Relaxed structures: NaGeSbO5

In NaGeSbO5, one O atom in 20 (site 2 of 3) was replaced by N or S. All runs used one cell of 32 atoms, in which the atoms and the lattice relaxed.

NaGeSbO5 (C2/c), relaxed in HSE06:
{"group": "C2/c", "cell": {"a": 6.784, "b": 8.9, "c": 7.264, "beta": 115.03}, "sites": [["Ge", "4e", 0, 0.3145, 0.25], ["Na", "4e", 0, 0.3313, 0.75], ["O", "4e", 0, 0.0761, 0.75], ["O", "8f", 0.1053, 0.2025, 0.1143], ["O", "8f", 0.1936, 0.4376, 0.4174], ["Sb", "4a", 0, 0, 0]]}

NaGeSbO5 (C2/c), relaxed in PBEsol:
{"group": "C2/c", "cell": {"a": 6.76, "b": 8.941, "c": 7.267, "beta": 114.9}, "sites": [["Ge", "4e", 0, 0.3126, 0.25], ["Na", "4e", 0, 0.3345, 0.75], ["O", "4e", 0, 0.0806, 0.75], ["O", "8f", 0.1126, 0.2019, 0.1169], ["O", "8f", 0.1913, 0.4361, 0.4237], ["Sb", "4a", 0, 0, 0]]}

N substituting for O (site 2 of 3) in NaGeSbO5 (C2/c), 1 in 20, spin-polarized, relaxed in HSE06:
32
Lattice="-6.7858 0.0089 0.0184 0.3403 -4.4727 6.6031 0.3285 4.4579 6.5936" pbc="T T T"
O -0.782 -0.668 1.656
O -3.396 -0.49 2.797
Sb -1.546 0.007 3.309
O -6.502 0.567 3.86
O -1.187 -1.796 4.06
O -4.572 2.664 4.062
Na -2.215 2.989 4.723
Ge -2.299 -2.804 4.966
Na -5.715 -1.508 4.971
O -2.29 0.708 4.965
Ge -5.691 1.656 4.963
O -3.448 -1.808 5.843
O -0.041 2.651 5.836
O -1.492 -3.913 6.051
O -4.897 0.554 6.06
Sb -3.06 -0.018 6.598
Sb 0.319 4.45 6.599
O -1.23 -0.659 7.082
O -4.643 3.887 7.161
O -6.064 -2.681 7.385
N -2.596 1.74 7.526
Ge -0.419 -1.682 8.231
Na -0.332 1.5 8.231
Na -3.827 -2.953 8.272
O -3.827 -0.678 8.272
Ge -3.842 2.831 8.301
O -1.548 -2.655 9.158
O -4.963 1.823 9.209
O 0.361 -0.563 9.333
Sb -4.6 -0.003 9.919
O -2.774 0.557 10.457
O -5.368 0.663 11.57

N substituting for O (site 2 of 3) in NaGeSbO5 (C2/c), 1 in 20, spin-polarized, relaxed in PBEsol:
32
Lattice="-6.7657 0.0062 0.0185 0.3374 -4.498 6.6171 0.3292 4.4671 6.5966" pbc="T T T"
O -0.788 -0.717 1.655
O -3.42 -0.508 2.842
Sb -1.542 0.002 3.313
O -6.448 0.577 3.817
O -1.14 -1.802 4.083
O -4.517 2.674 4.082
Na -2.205 3.021 4.726
Ge -2.289 -2.801 4.974
Na -5.698 -1.493 4.975
O -2.281 0.743 4.976
Ge -5.673 1.67 4.964
O -3.478 -1.815 5.835
O -0.083 2.658 5.82
O -1.523 -3.922 6.101
O -4.924 0.56 6.108
Sb -3.054 -0.022 6.611
Sb 0.319 4.459 6.605
O -1.196 -0.689 7.053
O -4.596 3.873 7.132
O -6.007 -2.708 7.423
N -2.551 1.716 7.565
Ge -0.423 -1.714 8.248
Na -0.306 1.46 8.199
Na -3.811 -3.007 8.284
O -3.825 -0.732 8.283
Ge -3.822 2.806 8.309
O -1.588 -2.68 9.16
O -4.987 1.818 9.214
O 0.321 -0.584 9.388
Sb -4.59 -0.014 9.936
O -2.732 0.565 10.423
O -5.348 0.691 11.592

N substituting for O (site 2 of 3) in NaGeSbO5 (C2/c), 1 in 20, spin-polarized, relaxed in r2SCAN:
32
Lattice="-6.7483 0.007 0.0082 0.3471 -4.4769 6.6048 0.3378 4.4559 6.591" pbc="T T T"
O -0.777 -0.691 1.655
O -3.396 -0.497 2.819
Sb -1.533 0.005 3.307
O -6.439 0.571 3.822
O -1.152 -1.798 4.069
O -4.516 2.663 4.066
Na -2.191 3.001 4.716
Ge -2.279 -2.804 4.961
Na -5.677 -1.497 4.961
O -2.269 0.725 4.964
Ge -5.651 1.655 4.951
O -3.442 -1.81 5.827
O -0.054 2.65 5.823
O -1.498 -3.911 6.073
O -4.888 0.553 6.077
Sb -3.036 -0.021 6.595
Sb 0.328 4.449 6.598
O -1.193 -0.67 7.058
O -4.585 3.878 7.131
O -5.999 -2.688 7.39
N -2.552 1.731 7.534
Ge -0.407 -1.689 8.233
Na -0.299 1.477 8.202
Na -3.791 -2.975 8.264
O -3.798 -0.704 8.265
Ge -3.805 2.822 8.293
O -1.551 -2.662 9.146
O -4.942 1.819 9.194
O 0.349 -0.572 9.359
Sb -4.561 -0.008 9.913
O -2.722 0.559 10.424
O -5.32 0.677 11.563

S substituting for O (site 2 of 3) in NaGeSbO5 (C2/c), 1 in 20, relaxed in HSE06:
32
Lattice="-6.9381 0.088 0.0474 0.3718 -4.407 6.5634 0.2558 4.5789 6.6861" pbc="T T T"
Sb -0.02 -0.003 0.005
O -5.199 -0.256 0.838
O -0.832 -0.606 1.674
O -3.489 -0.421 2.922
Sb -1.592 0.06 3.325
O -6.71 0.758 3.912
O -1.222 -1.759 4.058
O -4.72 2.773 4.143
Na -2.292 3.076 4.614
Ge -2.342 -2.769 4.962
Na -5.848 -1.441 4.974
O -2.323 0.718 4.974
Ge -5.836 1.759 5.059
O -3.441 -1.805 5.943
O -5.008 0.519 5.982
O 0.093 2.691 6.027
Sb -3.171 0.039 6.606
O -1.325 -0.441 7.214
S -2.608 2.277 7.202
O -6.322 -2.444 7.261
Ge -0.446 -1.561 8.206
O -3.968 -0.497 8.315
Na -3.983 -2.757 8.419
Na -0.389 1.628 8.531
Ge -4.088 3.136 8.474
O -1.585 -2.546 9.115
O -5.154 2 9.286
O 0.378 -0.507 9.356
Sb -4.74 0.171 9.979
O -2.925 0.769 10.513
O -5.509 0.841 11.636
O -1.196 0.625 12.576

S substituting for O (site 2 of 3) in NaGeSbO5 (C2/c), 1 in 20, relaxed in PBEsol:
32
Lattice="-6.8849 0.1062 0.0462 0.3814 -4.4186 6.5702 0.2435 4.6146 6.7099" pbc="T T T"
O -5.112 -0.258 0.784
O -0.812 -0.661 1.684
O -3.498 -0.452 2.977
Sb -1.579 0.071 3.328
O -6.615 0.826 3.85
O -1.154 -1.741 4.103
O -4.624 2.826 4.2
Na -2.213 3.138 4.603
Ge -2.322 -2.74 4.984
Na -5.766 -1.395 4.962
O -2.3 0.786 4.977
Ge -5.798 1.816 5.074
O -3.465 -1.781 5.939
O -1.48 -3.95 5.951
O -5.022 0.558 6.041
O 0.014 2.734 5.994
Sb -3.149 0.071 6.622
Sb 0.224 4.611 6.712
O -1.27 -0.422 7.19
S -2.546 2.315 7.21
O -6.211 -2.432 7.284
Ge -0.434 -1.575 8.208
O -3.929 -0.519 8.341
Na -3.983 -2.777 8.469
Ge -4.056 3.147 8.482
Na -0.456 1.6 8.663
O -1.621 -2.559 9.082
O -5.162 2.019 9.272
O 0.34 -0.538 9.435
Sb -4.696 0.2 10.003
O -2.855 0.84 10.483
O -5.474 0.93 11.651

S substituting for O (site 2 of 3) in NaGeSbO5 (C2/c), 1 in 20, relaxed in r2SCAN:
32
Lattice="-6.8874 0.1019 0.0415 0.3835 -4.3993 6.5566 0.2508 4.5981 6.6982" pbc="T T T"
Sb -0.017 -0.001 0.007
O -5.138 -0.232 0.825
O -0.818 -0.627 1.678
O -3.484 -0.443 2.961
Sb -1.577 0.069 3.323
O -6.635 0.814 3.864
O -1.17 -1.741 4.081
O -4.645 2.802 4.17
Na -2.224 3.112 4.595
Na -5.774 -1.413 4.944
Ge -2.315 -2.75 4.962
O -2.295 0.756 4.971
Ge -5.789 1.79 5.062
O -3.428 -1.789 5.935
O -4.998 0.53 5.994
O 0.074 2.71 6.023
Sb -3.146 0.061 6.604
O -1.286 -0.407 7.203
S -2.593 2.313 7.188
O -6.244 -2.412 7.252
Ge -0.433 -1.552 8.198
O -3.935 -0.492 8.315
Na -3.966 -2.746 8.451
Ge -4.063 3.157 8.478
Na -0.425 1.622 8.569
O -1.598 -2.541 9.076
O -5.145 2.021 9.269
O 0.358 -0.519 9.4
Sb -4.694 0.199 9.98
O -2.868 0.824 10.477
O -5.452 0.897 11.635
O -1.198 0.652 12.6
